Magnetic moments of CsBe3CoF9 (P-6c2)

The starting structure is that of RbBe3ZnF9 (P-6c2), with Zn replaced by Co, and Rb replaced by Cs.

Method
VASP relaxed the atoms and the lattice in PBE+U, with PBE PAW potentials (Be, F, Co, Cs_sv), a 520 eV cutoff, Gaussian smearing of 0.05 eV, U = 3.32 eV on Co d and 4×4×2 k-points along the computed cell's own vectors. r2SCAN was run once at that geometry, with no U, from the same starting spins. The spins are collinear and spin–orbit coupling is left out, so no moment has an orbital part. An atom's moment is the part within a sphere round it, so the atoms' moments needn't add up to the cell's. In a test, such moments on V to Ni lay typically 0.2 to 0.4 μB from measured ordered moments. In a test, a search of spin orders like the one below ended with antiparallel spins for three in four known antiferromagnets, and with parallel ones for seven in eight ferromagnets.

Computing times, on virtual CPUs of a shared server
Method | k-points | Work | Runs | Total CPU time
PBE+U (VASP) | 4×4×2 | 1 cell of 28 atoms, relaxed | 3 | 78 min
r2SCAN (VASP) | 4×4×2 | 1 cell of 28 atoms, fixed geometry | 1 | 78 min
A total includes any relaxation, mostly from another method's geometry, and further runs for band edges, spin states, other properties or references, whose cells and meshes can differ.

The PBE+U formation energy is against the pure elements, each relaxed by the same method but with no U on Co. It includes the fitted corrections of Wang et al. (2021) that the Materials Project uses: −0.462 eV for each F and −1.638 eV for each Co. In a test on known compounds, such values lay typically 0.05 eV per atom from measured enthalpies, and over 0.18 in one case of ten. It doesn't show whether the crystal is stable against other compounds.

Structure
The crystal is hexagonal (P-6c2). Its 28-atom cell in fractional coordinates:
a, b, c = 6.917, 6.917, 9.842 Å; α, β, γ = 90°, 90°, 120°
Be 0.5344 0.5924 0.25
Be 0.5344 0.942 0.75
Be 0.058 0.5924 0.75
Be 0.4076 0.4656 0.75
Be 0.4076 0.942 0.25
Be 0.058 0.4656 0.25
F 0.4331 0.3534 0.6206
F 0.9202 0.5669 0.6206
F 0.6466 0.0798 0.6206
F 0.6466 0.5669 0.3794
F 0.5709 0.8418 0.25
F 0.2709 0.4291 0.25
F 0.1582 0.7291 0.25
F 0.1582 0.4291 0.75
F 0.2709 0.8418 0.75
F 0.5709 0.7291 0.75
F 0.6466 0.5669 0.1206
F 0.9202 0.3534 0.3794
F 0.4331 0.0798 0.3794
F 0.4331 0.0798 0.1206
F 0.9202 0.3534 0.1206
F 0.4331 0.3534 0.8794
F 0.9202 0.5669 0.8794
F 0.6466 0.0798 0.8794
Co 0.6667 0.3333 0.5
Co 0.6667 0.3333 0
Cs 0 0 0.5
Cs 0 0 0

Spin moments in μB, in the same order of atoms:
PBE+U: 0.00 0.00 0.00 0.00 0.00 0.00 0.02 0.02 0.02 0.02 0.00 0.00 0.00 0.00 0.00 0.00 0.02 0.02 0.02 0.02 0.02 0.02 0.02 0.02 2.82 2.82 0.00 0.00
r2SCAN: 0.01 0.01 0.01 0.01 0.01 0.01 0.03 0.03 0.03 0.03 0.00 0.00 0.00 0.00 0.00 0.00 0.03 0.03 0.03 0.03 0.03 0.03 0.03 0.03 2.80 2.80 0.00 0.00

Results
Net spin moment of the 28-atom cell: PBE+U gives 6.00 μB, r2SCAN gives 6.00 μB
Formation energy: PBE+U gives −3.272 eV/atom
Volume: PBE+U gives 14.56 Å³ per atom

In PBE+U the state given has parallel spins, and a gap at the computed k-points. Its spins started with sizes of 4 μB on Co. The crystal was first relaxed from a start with parallel spins, and one other pattern of signs was then tried at that geometry. The first state is the one given. The other had antiparallel spins that cancel, and lay within 1 meV per atom of Co of it, above or below. So small a difference leaves the true order open. The relaxation kept the symmetry of the atoms and their starting spins. Any distortions of under 0.02 Å were then averaged out.